Computed properties of BaSrNi2Rh4In8 (P2/m)

This crystal was built from BaIrRh2In4 (R-3m) by replacing 50% of the Ba by Sr in an ordered pattern, then replacing Ir by Ni.

We optimised the atoms and lattice with plane-wave r2SCAN in our DFT code, keeping the symmetry. We then ran the hybrid HISS+SOC (our DFT code) on the result. For comparison we relaxed it with the hybrid HSE06 (our DFT code) and PBEsol (our DFT code).

Computing times, on virtual CPUs of a shared AMD EPYC server
Method | k-points | One run
r2SCAN (our DFT code) | 7×4×3 | 89 s on 2 CPUs
r2SCAN (VASP) | 7×4×3 | not given
PBEsol (our DFT code) | 7×4×3 | 65 s on 1 CPU
r2SCAN (our DFT code, second run) | 7×4×3 | 54 s on 2 CPUs
HISS+SOC (our DFT code) | 7×4×3 | 6.4 min on 16 CPUs
HSE06 (our DFT code) | 7×4×3 | 71 s on 8 CPUs
One run is the wall time to compute the 16-atom cell from scratch, at fixed geometry with those k-points, plus any analysis of its bands, orbitals and charges, which differs between methods.

The properties listed below are for a state with no moment on Ni. HSE06 tends to make a metal's bands too wide and its moments too large, so a GGA is often nearer to measurement. HISS+SOC tends to make a metal's bands too wide and its moments too large, so a GGA is often nearer to measurement. HISS is a doubly range-separated hybrid on PBE, with exact exchange only at middle range. The density of states is a broadened average over interpolated bands, and can be 20% or more from the value at the Fermi level itself.

Monoclinic, P2/m (No. 10), with a = 7.794 Å, b = 4.450 Å, c = 10.398 Å, β = 105.1°
Rh 2m (0.224, 0, 0.6797), 2n (0.276, 1/2, 0.3276)
In 2m (0.136, 0, 0.4088), 2n (0.365, 1/2, 0.5971), 2n (0.085, 1/2, 0.7729), 2m (0.406, 0, 0.2294)
Sr 1a (0, 0, 0)
Ba 1e (1/2, 1/2, 0)
Ni 1f (0, 1/2, 1/2), 1g (1/2, 0, 1/2)

Property | Method and value
Formation energy (eV/atom) | r2SCAN gives −0.400, HSE06 gives −0.449, PBEsol gives −0.326
Volume per atom (Å³) | r2SCAN gives 21.76, HSE06 gives 21.79, PBEsol gives 21.16
Bulk modulus (GPa) | PBEsol gives 72
Density of states within 0.4 eV of E_F (states/eV per atom) | r2SCAN gives 0.52, HSE06 gives 0.41, PBEsol gives 0.55, HISS+SOC gives 0.40
Shear modulus (GPa) | PBEsol gives 28
Debye temperature from elasticity (K) | PBEsol gives 223
Highest phonon at Γ (cm⁻¹) | PBEsol gives 205

It has no band gap in r2SCAN. It has none in HISS+SOC or HSE06 either.

At 0 K, PBEsol finds no imaginary vibration at the zone centre.